Computed properties of LuYPCl (R3m)

The starting structure is that of YS (Fm-3m), with S replaced by equal parts of P and Cl and half of the Y replaced by Lu in one ordered arrangement.

PBEsol: plane-wave DFT (VASP), gave the structure
PET-OMAD-S: machine-learned potential, relaxed for itself

Computing times, on virtual CPUs of a shared server
Method | k-points | One run
PBEsol (VASP) | 11×11×11 | 2.1 min on 2 CPUs
PET-OMAD-S | n/a | under 1 s on 1 CPU
One run is the wall time to compute the 4-atom cell from scratch, at fixed geometry with those k-points, plus any analysis of its bands, orbitals and charges, which differs between methods.

The density of states is a broadened average over interpolated bands, and can be 20% or more from the value at the Fermi level itself. The formation energy's elemental references include orthorhombic P. The Fermi velocity is from interpolated bands, which at times puts it 10 to 20% too low.

The crystal is trigonal (R3m). Its primitive cell in extended XYZ format, in Å:
4
Lattice="-3.917 0 0 1.9585 -3.3922 0 1.9585 1.1307 6.3722" pbc="T T T"
P 1.959 -1.131 3.247
Cl 0 -2.261 6.319
Y 0 -2.261 1.811
Lu 0 0 4.554

Property | Method and value
Formation energy (eV/atom) | PBEsol gives −1.574, PET-OMAD-S gives −1.505
Volume per atom (Å³) | PBEsol gives 21.17, PET-OMAD-S gives 21.28
Bulk modulus (GPa) | PET-OMAD-S gives 47
Density of states at E_F (states/eV per atom) | PBEsol gives 0.38
Mean Fermi velocity (10⁵ m/s) | PBEsol gives 5.2

It has no band gap in PBEsol, and the states at the Fermi level are mainly Y d and Lu d.

At 0 K, PET-OMAD-S finds no imaginary vibration in a supercell of 16 atoms.